Relaxed structures: Ti5Zn2Ga5

The amount of Ta in Ti5Zn2Ga5 was varied, by putting it in place of one Ti atom (next to 6 Ga, 2 Ti and 4 Zn) in cells of 36, 24 and 12 atoms. In each cell the atoms and the lattice relaxed.

Ti5Zn2Ga5 (C2/m), relaxed in HSE06:
{"group": "C2/m", "cell": {"a": 13.618, "b": 4.097, "c": 8.474, "beta": 127.64}, "sites": [["Ga", "2d", 0, 0.5, 0.5], ["Ga", "4i", 0.0687, 0.5, 0.2677], ["Ga", "4i", 0.238, 0.5, 0.7863], ["Ti", "2a", 0, 0, 0], ["Ti", "4i", 0.096, 0, 0.7784], ["Ti", "4i", 0.1755, 0, 0.5247], ["Zn", "4i", 0.1522, 0.5, 0.0386]]}

Ta substituting for Ti (next to 6 Ga, 2 Ti and 4 Zn) in Ti5Zn2Ga5 (C2/m), 6.67% Ta, relaxed in r2SCAN:
{"group": "C2/m", "cell": {"a": 13.656, "b": 12.249, "c": 8.509, "beta": 128.04}, "sites": [["Ga", "2d", 0, 0.5, 0.5], ["Ga", "4h", 0, 0.1665, 0.5], ["Ga", "4i", 0.0682, 0.5, 0.268], ["Ga", "4i", 0.2379, 0.5, 0.7898], ["Ga", "8j", 0.0686, 0.1676, 0.2687], ["Ga", "8j", 0.2381, 0.1665, 0.79], ["Ta", "2a", 0, 0, 0], ["Ti", "4g", 0, 0.3335, 0], ["Ti", "4i", 0.0955, 0, 0.778], ["Ti", "4i", 0.1777, 0, 0.5268], ["Ti", "8j", 0.0956, 0.3338, 0.7775], ["Ti", "8j", 0.1772, 0.3332, 0.5265], ["Zn", "4i", 0.1516, 0.5, 0.0396], ["Zn", "8j", 0.1526, 0.1673, 0.0385]]}

Ta substituting for Ti (next to 6 Ga, 2 Ti and 4 Zn) in Ti5Zn2Ga5 (C2/m), 6.67% Ta, relaxed in PBEsol:
{"group": "C2/m", "cell": {"a": 13.547, "b": 12.201, "c": 8.423, "beta": 127.78}, "sites": [["Ga", "2d", 0, 0.5, 0.5], ["Ga", "4h", 0, 0.1666, 0.5], ["Ga", "4i", 0.0685, 0.5, 0.2668], ["Ga", "4i", 0.2381, 0.5, 0.7886], ["Ga", "8j", 0.0689, 0.1678, 0.2679], ["Ga", "8j", 0.2385, 0.1665, 0.7884], ["Ta", "2a", 0, 0, 0], ["Ti", "4g", 0, 0.3335, 0], ["Ti", "4i", 0.0952, 0, 0.7767], ["Ti", "4i", 0.1774, 0, 0.5246], ["Ti", "8j", 0.0952, 0.3337, 0.7765], ["Ti", "8j", 0.1769, 0.3334, 0.5247], ["Zn", "4i", 0.1521, 0.5, 0.0387], ["Zn", "8j", 0.1531, 0.1673, 0.0374]]}

Ta substituting for Ti (next to 6 Ga, 2 Ti and 4 Zn) in Ti5Zn2Ga5 (C2/m), 6.67% Ta, relaxed in HSE06:
{"group": "C2/m", "cell": {"a": 13.623, "b": 12.288, "c": 8.475, "beta": 127.53}, "sites": [["Ga", "2d", 0, 0.5, 0.5], ["Ga", "4h", 0, 0.1665, 0.5], ["Ga", "4i", 0.0688, 0.5, 0.2676], ["Ga", "4i", 0.238, 0.5, 0.786], ["Ga", "8j", 0.0694, 0.1674, 0.2685], ["Ga", "8j", 0.2381, 0.1666, 0.7863], ["Ta", "2a", 0, 0, 0], ["Ti", "4g", 0, 0.3335, 0], ["Ti", "4i", 0.0949, 0, 0.7767], ["Ti", "4i", 0.1765, 0, 0.5251], ["Ti", "8j", 0.0949, 0.3338, 0.7764], ["Ti", "8j", 0.1754, 0.333, 0.5238], ["Zn", "4i", 0.1523, 0.5, 0.0383], ["Zn", "8j", 0.1533, 0.1672, 0.0374]]}

Ta substituting for Ti (next to 6 Ga, 2 Ti and 4 Zn) in Ti5Zn2Ga5 (C2/m), 10% Ta, relaxed in r2SCAN:
24
Lattice="-6.8314 2.0405 0.0225 1.6125 2.0404 6.7005 0.0003 8.1629 -0.0005" pbc="T T T"
Ta 0 0 0
Ti 0 4.081 0
Zn -4.947 4.088 0.272
Zn -4.944 8.155 0.273
Ga -4.338 2.041 1.416
Ga -4.357 6.121 1.429
Ti -2.47 4.085 1.503
Ti -2.458 8.159 1.507
Ga -0.465 2.051 1.802
Ga -0.463 6.112 1.807
Ti -4.894 4.074 3.184
Ti -4.898 8.169 3.193
Ga -2.609 2.04 3.361
Ga -2.609 6.122 3.361
Ti -0.32 4.075 3.529
Ti -0.325 8.17 3.538
Ga -4.755 6.131 4.916
Ga -4.754 10.193 4.92
Ti -2.761 4.085 5.215
Ti -2.749 8.158 5.22
Ga -0.862 6.122 5.293
Ga -0.881 10.203 5.307
Zn -0.275 4.088 6.449
Zn -0.271 8.155 6.451

Ta substituting for Ti (next to 6 Ga, 2 Ti and 4 Zn) in Ti5Zn2Ga5 (C2/m), 10% Ta, relaxed in PBEsol:
24
Lattice="-6.7777 2.033 0.002 1.6198 2.0327 6.6594 0 8.1321 -0.0004" pbc="T T T"
Ta 0 0 0
Ti 0 4.066 0
Zn -4.897 4.074 0.249
Zn -4.892 8.124 0.25
Ga -4.311 2.034 1.403
Ga -4.332 6.098 1.418
Ti -2.446 4.07 1.493
Ti -2.436 8.128 1.496
Ga -0.447 2.045 1.782
Ga -0.446 6.087 1.787
Ti -4.854 4.059 3.163
Ti -4.857 8.138 3.168
Ga -2.579 2.033 3.331
Ga -2.579 6.099 3.331
Ti -0.301 4.06 3.493
Ti -0.304 8.139 3.498
Ga -4.712 6.111 4.874
Ga -4.711 10.153 4.879
Ti -2.722 4.07 5.165
Ga -0.826 6.1 5.244
Ti -2.712 8.128 5.168
Ga -0.847 10.164 5.258
Zn -0.265 4.074 6.411
Zn -0.261 8.124 6.412

Ta substituting for Ti (next to 6 Ga, 2 Ti and 4 Zn) in Ti5Zn2Ga5 (C2/m), 10% Ta, relaxed in HSE06:
24
Lattice="-6.8154 2.046 -0.0113 1.6421 2.0458 6.7315 0.0005 8.1856 -0.0009" pbc="T T T"
Ta 0 0 0
Ti 0 4.093 0
Zn -4.918 4.099 0.24
Zn -4.917 8.179 0.241
Ga -4.345 2.046 1.425
Ga -4.357 6.138 1.437
Ti -2.453 4.096 1.503
Ti -2.442 8.181 1.509
Ga -0.443 2.056 1.807
Ga -0.441 6.13 1.807
Ti -4.858 4.089 3.184
Ti -4.862 8.187 3.197
Ga -2.587 2.046 3.36
Ga -2.586 6.139 3.36
Ti -0.311 4.09 3.522
Ti -0.315 8.188 3.535
Ga -4.732 6.148 4.912
Ga -4.73 10.221 4.912
Ti -2.731 4.096 5.21
Ti -2.72 8.181 5.216
Ga -0.816 6.139 5.283
Ga -0.828 10.231 5.294
Zn -0.256 4.098 6.478
Zn -0.255 8.179 6.479

Ta substituting for Ti (next to 6 Ga, 2 Ti and 4 Zn) in Ti5Zn2Ga5 (C2/m), 20% Ta, relaxed in r2SCAN:
12
Lattice="0 -4.0775 0 6.8316 2.0388 -0.0036 1.6312 -2.0388 6.7214" pbc="T T T"
Ta 0 0 0
Zn 1.91 -2.039 0.247
Ga 2.487 0 1.413
Ti 4.38 -2.039 1.518
Ga 6.378 0 1.81
Ti 1.936 -2.039 3.184
Ga 4.231 0 3.359
Ti 6.527 -2.039 3.534
Ga 2.085 -4.078 4.908
Ti 4.082 -2.039 5.2
Ga 5.976 -4.078 5.304
Zn 6.553 -2.039 6.471

Ta substituting for Ti (next to 6 Ga, 2 Ti and 4 Zn) in Ti5Zn2Ga5 (C2/m), 20% Ta, relaxed in PBEsol:
12
Lattice="0 -4.0647 0 6.7825 2.0324 0.0133 1.6361 -2.0324 6.6766" pbc="T T T"
Ta 0 0 0
Zn 1.908 -2.032 0.244
Ga 2.458 0 1.422
Ti 4.349 -2.032 1.522
Ga 6.344 0 1.808
Ti 1.923 -2.032 3.18
Ga 4.209 0 3.345
Ti 6.495 -2.032 3.51
Ga 2.075 -4.065 4.882
Ti 4.069 -2.032 5.168
Ga 5.96 -4.065 5.268
Zn 6.51 -2.032 6.446

Ta substituting for Ti (next to 6 Ga, 2 Ti and 4 Zn) in Ti5Zn2Ga5 (C2/m), 20% Ta, relaxed in HSE06:
12
Lattice="0 -4.087 0 6.8088 2.0435 0.0418 1.6705 -2.0435 6.7728" pbc="T T T"
Ta 0 0 0
Zn 1.926 -2.043 0.252
Ga 2.461 0 1.467
Ti 4.381 -2.043 1.572
Ga 6.386 0 1.86
Ti 1.963 -2.044 3.238
Ga 4.24 0 3.407
Ti 6.516 -2.043 3.576
Ga 2.093 -4.087 4.955
Ti 4.098 -2.043 5.243
Ga 6.018 -4.087 5.348
Zn 6.553 -2.043 6.563
